Relaxed structures: Pb2SnSeTe2

In Pb2SnSeTe2, a fraction x of the Se atoms was replaced by S. Every composition used one cell of 12 atoms with 2 of these sites, and the atoms and the lattice relaxed.

Pb2SnSeTe2 (Cm), relaxed in PBEsol (our DFT code):
{"group": "Cm", "cell": {"a": 7.685, "b": 4.437, "c": 10.873, "beta": 90.0}, "sites": [["Pb", "2a", 0.1669, 0.5, 0.17], ["Pb", "2a", 0.3334, 0, 0.8158], ["Se", "2a", 0.1666, 0.5, 0.6593], ["Sn", "2a", 0.5, 0.5, 0.5155], ["Te", "2a", 0.3333, 0, 0.3472], ["Te", "2a", 0.4998, 0.5, 0.9923]]}

Pb2SnSeTe2 (Cm), relaxed in SG4 (VASP):
{"group": "Cm", "cell": {"a": 7.66, "b": 4.422, "c": 10.829, "beta": 90.0}, "sites": [["Pb", "2a", 0.1669, 0.5, 0.1704], ["Pb", "2a", 0.3335, 0, 0.8153], ["Se", "2a", 0.1665, 0.5, 0.6584], ["Sn", "2a", 0, 0, 0.5161], ["Te", "2a", 0.3333, 0, 0.3478], ["Te", "2a", 0.4998, 0.5, 0.992]]}

Pb2SnSeTe2 (Cm), relaxed in r2SCAN (our DFT code) (doubtful: the cells may differ in a second way, such as a distortion that only some of them made, so their differences needn't come from the stated change):
{"group": "Cm", "cell": {"a": 7.79, "b": 4.498, "c": 11.018, "beta": 90.01}, "sites": [["Pb", "2a", 0.1671, 0.5, 0.169], ["Pb", "2a", 0.3338, 0, 0.8155], ["Se", "2a", 0.1661, 0.5, 0.6606], ["Sn", "2a", 0.0007, 0, 0.5141], ["Te", "2a", 0.3329, 0, 0.3476], ["Te", "2a", 0.4995, 0.5, 0.9933]]}

Pb4Sn2SeSTe4 (Cm), relaxed in PBEsol (our DFT code):
{"group": "Cm", "cell": {"a": 22.91, "b": 4.415, "c": 7.643, "beta": 109.47}, "sites": [["Pb", "2a", 0.0842, 0.5, 0.9226], ["Pb", "2a", 0.0858, 0, 0.4148], ["Pb", "2a", 0.4048, 0, 0.0782], ["Pb", "2a", 0.4065, 0.5, 0.5671], ["S", "2a", 0.329, 0.5, 0.1598], ["Se", "2a", 0.33, 0, 0.6634], ["Sn", "2a", 0.2596, 0.5, 0.7692], ["Sn", "2a", 0.2605, 0, 0.2543], ["Te", "2a", 0.1731, 0, 0.8398], ["Te", "2a", 0.1765, 0.5, 0.3418], ["Te", "2a", 0.4932, 0.5, 0.9928], ["Te", "2a", 0.497, 0, 0.4962]]}

Pb4Sn2SeSTe4 (Cm), relaxed in SG4 (VASP):
{"group": "Cm", "cell": {"a": 22.818, "b": 4.4, "c": 7.618, "beta": 109.49}, "sites": [["Pb", "2a", 0.0845, 0.5, 0.9229], ["Pb", "2a", 0.0861, 0, 0.414], ["Pb", "2a", 0.4045, 0, 0.078], ["Pb", "2a", 0.4061, 0.5, 0.5657], ["S", "2a", 0.3285, 0.5, 0.1605], ["Se", "2a", 0.3296, 0, 0.6638], ["Sn", "2a", 0.2598, 0.5, 0.7684], ["Sn", "2a", 0.2611, 0, 0.2534], ["Te", "2a", 0.1732, 0, 0.8403], ["Te", "2a", 0.1771, 0.5, 0.3432], ["Te", "2a", 0.4927, 0.5, 0.9929], ["Te", "2a", 0.497, 0, 0.497]]}

Pb4Sn2SeSTe4 (Cm), relaxed in r2SCAN (our DFT code) (doubtful: the cells may differ in a second way, such as a distortion that only some of them made, so their differences needn't come from the stated change):
{"group": "Cm", "cell": {"a": 23.128, "b": 4.484, "c": 7.91, "beta": 109.24}, "sites": [["Pb", "2a", 0.0831, 0.5, 0.2406], ["Pb", "2a", 0.0838, 0, 0.7415], ["Pb", "2a", 0.4038, 0, 0.7249], ["Pb", "2a", 0.4065, 0.5, 0.231], ["S", "2a", 0.3322, 0.5, 0.5257], ["Se", "2a", 0.3321, 0, 0.0133], ["Sn", "2a", 0.2567, 0, 0.2366], ["Sn", "2a", 0.2593, 0.5, 0.7256], ["Te", "2a", 0.1739, 0, 0.5165], ["Te", "2a", 0.1754, 0.5, 0.0234], ["Te", "2a", 0.4955, 0.5, 0.0088], ["Te", "2a", 0.4976, 0, 0.512]]}

Pb2SnSTe2 (Cm), relaxed in SG4 (VASP):
{"group": "Cm", "cell": {"a": 7.578, "b": 4.376, "c": 10.683, "beta": 90.0}, "sites": [["Pb", "2a", 0.1667, 0.5, 0.1944], ["Pb", "2a", 0.3334, 0, 0.8297], ["S", "2a", 0.3329, 0, 0.3418], ["Sn", "2a", 0.0006, 0, 0.4746], ["Te", "2a", 0.1664, 0.5, 0.6469], ["Te", "2a", 0.5, 0.5, 0.0126]]}
